Magnetic moments of V5Pd9P7 (Amm2)

The starting structure is that of Hf5Pd9P7 (Amm2), with Hf replaced by V.

Method
VASP relaxed the atoms and the lattice in PBE, with PBE PAW potentials (P, V_pv, Pd), a 520 eV cutoff, Gaussian smearing of 0.1 eV and 8×4×4 k-points along the computed cell's own vectors. The spins are collinear and spin–orbit coupling is left out, so no moment has an orbital part. An atom's moment is the part within a sphere round it, so the atoms' moments needn't add up to the cell's. In a test, such moments on V to Ni lay typically 0.2 to 0.4 μB from measured ordered moments. In a test, a search of spin orders like the one below ended with antiparallel spins for three in four known antiferromagnets, and with parallel ones for seven in eight ferromagnets.

Computing times, on virtual CPUs of a shared Intel Xeon server
Method | k-points | Work | Runs | Total CPU time
PBE (VASP) | 8×4×4 | 1 cell of 21 atoms, relaxed | 6 | 8.8 h
A total includes any relaxation, mostly from another method's geometry, and further runs for band edges, spin states, other properties or references, whose cells and meshes can differ.

The PBE formation energy is against the pure elements, each relaxed by the same method, and has no fitted corrections. In a test on known compounds, such values lay typically 0.05 eV per atom from measured enthalpies, and over 0.18 in one case of ten. It doesn't show whether the crystal is stable against other compounds.

Structure
The crystal is orthorhombic (Amm2). Its 21-atom cell in JSON:
{"lattice_angstrom": [[-3.5762, 0.0, 0.0], [0.0, 0.0, -6.3128], [0.0, -13.2124, -3.1564]], "species": ["P", "P", "P", "P", "P", "P", "P", "V", "V", "V", "V", "V", "Pd", "Pd", "Pd", "Pd", "Pd", "Pd", "Pd", "Pd", "Pd"], "fractional": [[0.5, 0.0589, 0.7119], [0.5, 0.7708, 0.2881], [0.5, 0.404, 0.8752], [0.5, 0.2792, 0.1248], [0.0, 0.6532, 0.5639], [0.0, 0.217, 0.4361], [0.0, 0.8148, 0.0], [0.5, 0.5011, 0.4604], [0.5, 0.9615, 0.5396], [0.0, 0.4314, 0.0], [0.0, 0.1614, 0.8299], [0.0, 0.9912, 0.1701], [0.5, 0.7714, 0.876], [0.5, 0.4687, 0.7], [0.0, 0.8596, 0.3956], [0.0, 0.2552, 0.6044], [0.5, 0.0709, 0.0], [0.0, 0.5147, 0.2906], [0.0, 0.8053, 0.7094], [0.5, 0.1688, 0.3], [0.5, 0.6474, 0.124]]}

Spin moments in μB, in the same order of atoms:
PBE: −0.04 −0.04 −0.04 −0.04 −0.04 −0.04 −0.04 0.60 0.60 0.19 1.42 1.42 −0.01 0.00 0.00 0.00 0.01 −0.01 −0.01 0.00 −0.01

Results
Property | Method and value
Net spin moment of the 21-atom cell | PBE gives 4.36 μB
Formation energy | PBE gives −0.528 eV/atom
Volume | PBE gives 14.20 Å³ per atom

In PBE the state given has parallel spins, and no gap or one of under 0.1 eV. Its spins started with sizes of 2.5 μB on V. The crystal was first relaxed from a start with parallel spins, and two other patterns of signs were then tried at that geometry. The first state is the one given. The nearest other had antiparallel spins that cancel, and lay 9 meV per atom of V above it. So small a difference leaves the true order open. The relaxation kept the symmetry of the atoms and their starting spins. Any distortions of under 0.02 Å were then averaged out.